Relaxed structures: LaHf2Ir2

The amount of Pt in LaHf2Ir2 was varied, by putting it in place of one Ir atom in cells of 45, 25 and 10 atoms. In each cell the atoms and the lattice relaxed.

LaHf2Ir2 (I4/mmm), relaxed in vdW-DF-cx (VASP):
{"group": "I4/mmm", "cell": {"a": 4.47, "c": 10.982}, "sites": [["Hf", "4d", 0, 0.5, 0.25], ["Ir", "4e", 0, 0, 0.3802], ["La", "2a", 0, 0, 0]]}

LaHf2Ir2 (I4/mmm), relaxed in MS2 (VASP):
{"group": "I4/mmm", "cell": {"a": 4.47, "c": 10.923}, "sites": [["Hf", "4d", 0, 0.5, 0.25], ["Ir", "4e", 0, 0, 0.3802], ["La", "2a", 0, 0, 0]]}

LaHf2Ir2 (I4/mmm), relaxed in HSE06 (our DFT code):
{"group": "I4/mmm", "cell": {"a": 4.512, "c": 11.002}, "sites": [["Hf", "4d", 0, 0.5, 0.25], ["Ir", "4e", 0, 0, 0.381], ["La", "2a", 0, 0, 0]]}

Pt substituting for Ir in LaHf2Ir2 (I4/mmm), 5.56% Pt, relaxed in r2SCAN (our DFT code):
{"group": "I4mm", "cell": {"a": 13.536, "c": 11.026}, "sites": [["Hf", "4b", 0, 0.5, 0.4174], ["Hf", "8d", 0, 0.1666, 0.9166], ["Hf", "8d", 0, 0.1685, 0.4175], ["Hf", "16e", 0.1664, 0.3331, 0.9166], ["Ir", "2a", 0, 0, 0.0451], ["Ir", "8c", 0.1664, 0.1664, 0.5461], ["Ir", "8c", 0.1666, 0.1666, 0.786], ["Ir", "8d", 0, 0.333, 0.0473], ["Ir", "8d", 0, 0.3334, 0.2869], ["La", "2a", 0, 0, 0.6669], ["La", "8c", 0.1675, 0.1675, 0.1664], ["La", "8d", 0, 0.3338, 0.667], ["Pt", "2a", 0, 0, 0.2859]]}

Pt substituting for Ir in LaHf2Ir2 (I4/mmm), 5.56% Pt, relaxed in PBEsol (our DFT code):
{"group": "I4mm", "cell": {"a": 13.434, "c": 10.929}, "sites": [["Hf", "4b", 0, 0.5, 0.4174], ["Hf", "8d", 0, 0.1666, 0.9166], ["Hf", "8d", 0, 0.1684, 0.4174], ["Hf", "16e", 0.1664, 0.3331, 0.9166], ["Ir", "2a", 0, 0, 0.0455], ["Ir", "8c", 0.1664, 0.1664, 0.5464], ["Ir", "8c", 0.1666, 0.1666, 0.7858], ["Ir", "8d", 0, 0.3331, 0.0475], ["Ir", "8d", 0, 0.3334, 0.2867], ["La", "2a", 0, 0, 0.6669], ["La", "8c", 0.1676, 0.1676, 0.1664], ["La", "8d", 0, 0.3338, 0.667], ["Pt", "2a", 0, 0, 0.2854]]}

Pt substituting for Ir in LaHf2Ir2 (I4/mmm), 10% Pt, relaxed in r2SCAN (our DFT code):
{"group": "I4", "cell": {"a": 10.113, "c": 10.988}, "sites": [["Hf", "4b", 0, 0.5, 0.3502], ["Hf", "8c", 0.0997, 0.8, 0.3499], ["Hf", "8c", 0.101, 0.798, 0.8491], ["Ir", "2a", 0, 0, 0.2216], ["Ir", "8c", 0.0997, 0.2993, 0.7204], ["Ir", "8c", 0.1001, 0.3, 0.48], ["La", "2a", 0, 0, 0.5994], ["La", "8c", 0.1003, 0.3013, 0.1], ["Pt", "2a", 0, 0, 0.9806]]}

Pt substituting for Ir in LaHf2Ir2 (I4/mmm), 10% Pt, relaxed in PBEsol (our DFT code):
{"group": "I4", "cell": {"a": 10.033, "c": 10.898}, "sites": [["Hf", "4b", 0, 0.5, 0.3502], ["Hf", "8c", 0.0997, 0.8, 0.3498], ["Hf", "8c", 0.101, 0.7982, 0.8492], ["Ir", "2a", 0, 0, 0.2212], ["Ir", "8c", 0.0997, 0.2994, 0.7202], ["Ir", "8c", 0.1002, 0.3, 0.4802], ["La", "2a", 0, 0, 0.5994], ["La", "8c", 0.1003, 0.3015, 0.1001], ["Pt", "2a", 0, 0, 0.981]]}

Pt substituting for Ir in LaHf2Ir2 (I4/mmm), 25% Pt, relaxed in r2SCAN (our DFT code):
10
Lattice="-2.2716 2.2716 -5.4698 -2.2716 2.2716 5.4698 4.54 4.54 0" pbc="T T T"
Ir -0.002 4.542 -4.118
Hf -0.018 2.27 -2.745
Hf -2.274 4.525 -2.745
Hf 2.27 4.558 -2.745
Hf 0.015 6.814 -2.745
Ir -2.272 2.272 -1.328
La -0.002 4.542 -0.002
Ir -2.272 2.272 1.324
Pt -0.002 4.542 4.165
La -2.272 2.272 5.468

Pt substituting for Ir in LaHf2Ir2 (I4/mmm), 25% Pt, relaxed in PBEsol (our DFT code):
10
Lattice="-2.2551 2.2551 -5.4181 -2.2551 2.2551 5.4181 4.5077 4.5077 0" pbc="T T T"
Ir -0.001 4.509 -4.083
Hf -0.017 2.253 -2.718
Hf -2.257 4.493 -2.718
Hf 2.255 4.525 -2.718
Hf 0.014 6.765 -2.718
Ir -2.255 2.255 -1.314
La -0.001 4.509 -0.001
Ir -2.255 2.255 1.308
Pt -0.001 4.509 4.129
La -2.255 2.255 5.416

Pt substituting for Ir in LaHf2Ir2 (I4/mmm), 25% Pt, relaxed in vdW-DF-cx (VASP):
10
Lattice="-2.2548 2.2548 -5.4332 -2.2548 2.2548 5.4332 4.5062 4.5062 0" pbc="T T T"
Ir -0.002 4.508 -4.093
Hf -0.016 2.252 -2.725
Hf -2.257 4.493 -2.725
Hf 2.254 4.523 -2.725
Hf 0.013 6.763 -2.725
Ir -2.255 2.255 -1.32
La -0.002 4.508 -0.002
Ir -2.255 2.255 1.315
Pt -0.002 4.508 4.136
La -2.255 2.255 5.431

Pt substituting for Ir in LaHf2Ir2 (I4/mmm), 25% Pt, relaxed in MS2 (VASP):
10
Lattice="-2.2545 2.2545 -5.4052 -2.2545 2.2545 5.4052 4.5045 4.5045 0" pbc="T T T"
Ir -0.002 4.507 -4.07
Hf -0.017 2.252 -2.711
Hf -2.257 4.492 -2.711
Hf 2.253 4.522 -2.711
Hf 0.013 6.761 -2.711
Ir -2.254 2.254 -1.316
La -0.002 4.507 -0.002
Ir -2.254 2.254 1.309
Pt -0.002 4.507 4.115
La -2.254 2.254 5.403

Pt substituting for Ir in LaHf2Ir2 (I4/mmm), 25% Pt, relaxed in HSE06 (our DFT code):
10
Lattice="-2.276 2.276 -5.4511 -2.276 2.276 5.4511 4.5451 4.5451 0" pbc="T T T"
Ir -0.003 4.549 -4.11
Hf -0.02 2.274 -2.736
Hf -2.278 4.532 -2.736
Hf 2.272 4.565 -2.736
Hf 0.013 6.824 -2.736
Ir -2.276 2.276 -1.318
La -0.003 4.549 -0.003
Ir -2.276 2.276 1.316
Pt -0.003 4.549 4.158
La -2.276 2.276 5.448
